Relaxed structures: SrRuO3

In SrRuO3, every O atom was replaced by S or Se. Each began in the structure of SrRuO3, and the atoms and the lattice relaxed within its symmetry.

SrRuSe3 (Imma), unstable to distortion according to a learned potential, relaxed in PBEsol:
{"group": "Imma", "cell": {"a": 5.801, "b": 9.559, "c": 7.869}, "sites": [["Ru", "4b", 0, 0, 0.5], ["Se", "4e", 0, 0.25, 0.3981], ["Se", "8g", 0.25, 0.0674, 0.75], ["Sr", "4e", 0, 0.25, 0.0184]]}
